Crystal record: Ru6PdNiSi4 (Pm)

The starting structure is that of Ru2Si (Pnma), with 1/8 of the Ru replaced by Ni and 1/8 of the Ru replaced by Pd in one ordered arrangement.

How was it computed?
PBE: plane-wave DFT (VASP), gave the structure
MACE-MPA-0: machine-learned potential, relaxed for itself

Computing times, on virtual CPUs of a shared server
Method | k-points | One run
PBE (VASP) | 6×8×4 | 3.1 min on 6 CPUs
MACE-MPA-0 | n/a | under 1 s on 1 CPU
One run is the wall time to compute the 12-atom cell from scratch, at fixed geometry with those k-points, plus any analysis of its bands, orbitals and charges, which differs between methods.

The density of states is a broadened average over interpolated bands, and can be 20% or more from the value at the Fermi level itself. The properties listed below are for a state with no moment on Ni. The k-mesh alone can make changes of about 3% in the density of states, so its trend here is hardly resolved.

Where are the atoms?
data_Ru6PdNiSi4
_symmetry_space_group_name_H-M 'Pm'
_symmetry_Int_Tables_number 6
_cell_length_a 5.291
_cell_length_b 4.011
_cell_length_c 7.445
_cell_angle_alpha 90
_cell_angle_beta 90.28
_cell_angle_gamma 90
loop_
_atom_site_label
_atom_site_fract_x
_atom_site_fract_y
_atom_site_fract_z
Si1 0.293 0 0.9054
Si2 0.7077 0.5 0.1037
Si3 0.8008 0 0.5954
Si4 0.2061 0.5 0.3955
Ni1 0.5227 0.5 0.7942
Ru1 0.481 0 0.2066
Ru2 0.0151 0.5 0.7091
Ru3 0.9844 0 0.2895
Ru4 0.8217 0 0.9303
Ru5 0.1637 0.5 0.06
Ru6 0.6625 0.5 0.4298
Pd1 0.3412 0 0.5807

What does the calculation predict?
Formation energy (eV/atom): PBE gives −0.400, MACE-MPA-0 gives −0.417
Volume per atom (Å³): PBE gives 13.16, MACE-MPA-0 gives 13.00
Bulk modulus (GPa): MACE-MPA-0 gives 253
Density of states within 0.4 eV of E_F (states/eV per atom): PBE gives 0.81

It has no band gap in PBE, and the states at the Fermi level are mainly Ru d.

What is known of its stability?
At 0 K, MACE-MPA-0 finds no imaginary vibration in a supercell of 48 atoms.